Relaxed structures: Hf2NiSi3

In Hf2NiSi3, one Si atom in 18 (site 1 of 2) was replaced by Ge or Sn. All runs used one cell of 36 atoms, in which the atoms and the lattice relaxed.

Hf2NiSi3 (Fmmm), relaxed in HSE06:
{"group": "Fmmm", "cell": {"a": 7.285, "b": 7.662, "c": 13.243}, "sites": [["Hf", "8f", 0.25, 0.25, 0.25], ["Hf", "8g", 0.2399, 0, 0.5], ["Ni", "8i", 0, 0, 0.1656], ["Si", "8i", 0, 0, 0.3267], ["Si", "16m", 0, 0.2411, 0.0865]]}

Ge substituting for Si (site 1 of 2) in Hf2NiSi3 (Fmmm), 1 in 18, relaxed in r2SCAN:
{"group": "Fmm2", "cell": {"a": 7.682, "b": 21.769, "c": 13.3}, "sites": [["Ge", "4a", 0, 0, 0.839], ["Hf", "8b", 0.25, 0.25, 0.416], ["Hf", "8c", 0, 0.0808, 0.6639], ["Hf", "8c", 0, 0.0869, 0.1666], ["Hf", "8c", 0, 0.2467, 0.1672], ["Hf", "16e", 0.2471, 0.0839, 0.4181], ["Ni", "4a", 0, 0, 0.0044], ["Ni", "4a", 0, 0, 0.3333], ["Ni", "8c", 0, 0.1665, 0.8325], ["Ni", "8c", 0, 0.1675, 0.5007], ["Si", "4a", 0, 0, 0.4938], ["Si", "8c", 0, 0.1665, 0.9935], ["Si", "8c", 0, 0.167, 0.3395], ["Si", "8d", 0.2373, 0, 0.2515], ["Si", "8d", 0.2425, 0, 0.0802], ["Si", "16e", 0.2412, 0.1664, 0.753], ["Si", "16e", 0.2414, 0.1672, 0.5804]]}

Ge substituting for Si (site 1 of 2) in Hf2NiSi3 (Fmmm), 1 in 18, relaxed in PBEsol:
{"group": "Fmm2", "cell": {"a": 7.68, "b": 21.508, "c": 13.295}, "sites": [["Ge", "4a", 0, 0, 0.1608], ["Hf", "8b", 0.25, 0.25, 0.084], ["Hf", "8c", 0, 0.0809, 0.3358], ["Hf", "8c", 0, 0.0867, 0.8335], ["Hf", "8c", 0, 0.2469, 0.8328], ["Hf", "16e", 0.2472, 0.0839, 0.582], ["Ni", "4a", 0, 0, 0.6667], ["Ni", "4a", 0, 0, 0.9956], ["Ni", "8c", 0, 0.1665, 0.1676], ["Ni", "8c", 0, 0.1675, 0.4992], ["Si", "4a", 0, 0, 0.5062], ["Si", "8c", 0, 0.1665, 0.0065], ["Si", "8c", 0, 0.167, 0.6604], ["Si", "8d", 0.2374, 0, 0.7484], ["Si", "8d", 0.2426, 0, 0.9198], ["Si", "16e", 0.2413, 0.1663, 0.247], ["Si", "16e", 0.2414, 0.1672, 0.4196]]}

Ge substituting for Si (site 1 of 2) in Hf2NiSi3 (Fmmm), 1 in 18, relaxed in HSE06:
{"group": "Fmm2", "cell": {"a": 7.676, "b": 21.856, "c": 13.278}, "sites": [["Ge", "4a", 0, 0, 0.8392], ["Hf", "8b", 0.25, 0.25, 0.4161], ["Hf", "8c", 0, 0.0806, 0.6642], ["Hf", "8c", 0, 0.087, 0.1666], ["Hf", "8c", 0, 0.2466, 0.1671], ["Hf", "16e", 0.2475, 0.0838, 0.4179], ["Ni", "4a", 0, 0, 0.0046], ["Ni", "4a", 0, 0, 0.3332], ["Ni", "8c", 0, 0.1664, 0.8323], ["Ni", "8c", 0, 0.1674, 0.5009], ["Si", "4a", 0, 0, 0.4935], ["Si", "8c", 0, 0.1666, 0.9932], ["Si", "8c", 0, 0.167, 0.3399], ["Si", "8d", 0.2367, 0, 0.2517], ["Si", "8d", 0.2421, 0, 0.08], ["Si", "16e", 0.2408, 0.1664, 0.7532], ["Si", "16e", 0.241, 0.1672, 0.5803]]}

Sn substituting for Si (site 1 of 2) in Hf2NiSi3 (Fmmm), 1 in 18, relaxed in r2SCAN:
{"group": "Fmm2", "cell": {"a": 7.742, "b": 21.758, "c": 13.396}, "sites": [["Hf", "8b", 0.25, 0.25, 0.4191], ["Hf", "8c", 0, 0.0822, 0.6751], ["Hf", "8c", 0, 0.0882, 0.1673], ["Hf", "8c", 0, 0.2471, 0.165], ["Hf", "16e", 0.2391, 0.0853, 0.912], ["Ni", "4a", 0, 0, 0.321], ["Ni", "4a", 0, 0, 0.9981], ["Ni", "8c", 0, 0.1653, 0.5009], ["Ni", "8c", 0, 0.1689, 0.8327], ["Si", "4a", 0, 0, 0.8392], ["Si", "8c", 0, 0.1666, 0.3402], ["Si", "8c", 0, 0.1683, 0.9944], ["Si", "8d", 0.2264, 0, 0.0853], ["Si", "8d", 0.2448, 0, 0.2538], ["Si", "16e", 0.2408, 0.1658, 0.5802], ["Si", "16e", 0.2417, 0.1687, 0.7528], ["Sn", "4a", 0, 0, 0.4942]]}

Sn substituting for Si (site 1 of 2) in Hf2NiSi3 (Fmmm), 1 in 18, relaxed in PBEsol:
{"group": "Fmm2", "cell": {"a": 7.741, "b": 21.48, "c": 13.395}, "sites": [["Hf", "8b", 0.25, 0.25, 0.4197], ["Hf", "8c", 0, 0.0823, 0.6751], ["Hf", "8c", 0, 0.0879, 0.1674], ["Hf", "8c", 0, 0.2473, 0.1645], ["Hf", "16e", 0.2389, 0.0852, 0.9118], ["Ni", "4a", 0, 0, 0.3213], ["Ni", "4a", 0, 0, 0.9979], ["Ni", "8c", 0, 0.1648, 0.5009], ["Ni", "8c", 0, 0.1694, 0.8327], ["Si", "4a", 0, 0, 0.839], ["Si", "8c", 0, 0.1666, 0.3402], ["Si", "8c", 0, 0.1682, 0.9943], ["Si", "8d", 0.2265, 0, 0.0852], ["Si", "8d", 0.2449, 0, 0.2538], ["Si", "16e", 0.2409, 0.1655, 0.5803], ["Si", "16e", 0.2417, 0.1689, 0.7528], ["Sn", "4a", 0, 0, 0.4944]]}

Sn substituting for Si (site 1 of 2) in Hf2NiSi3 (Fmmm), 1 in 18, relaxed in HSE06:
{"group": "Fmm2", "cell": {"a": 7.735, "b": 21.852, "c": 13.37}, "sites": [["Hf", "8b", 0.25, 0.25, 0.4189], ["Hf", "8c", 0, 0.082, 0.6745], ["Hf", "8c", 0, 0.0882, 0.1671], ["Hf", "8c", 0, 0.2469, 0.1651], ["Hf", "16e", 0.2399, 0.0852, 0.9124], ["Ni", "4a", 0, 0, 0.321], ["Ni", "4a", 0, 0, 0.9983], ["Ni", "8c", 0, 0.1653, 0.5011], ["Ni", "8c", 0, 0.1689, 0.8325], ["Si", "4a", 0, 0, 0.8395], ["Si", "8c", 0, 0.1666, 0.3405], ["Si", "8c", 0, 0.1683, 0.9939], ["Si", "8d", 0.2262, 0, 0.0851], ["Si", "8d", 0.2444, 0, 0.254], ["Si", "16e", 0.2404, 0.1659, 0.5801], ["Si", "16e", 0.2412, 0.1686, 0.753], ["Sn", "4a", 0, 0, 0.4941]]}
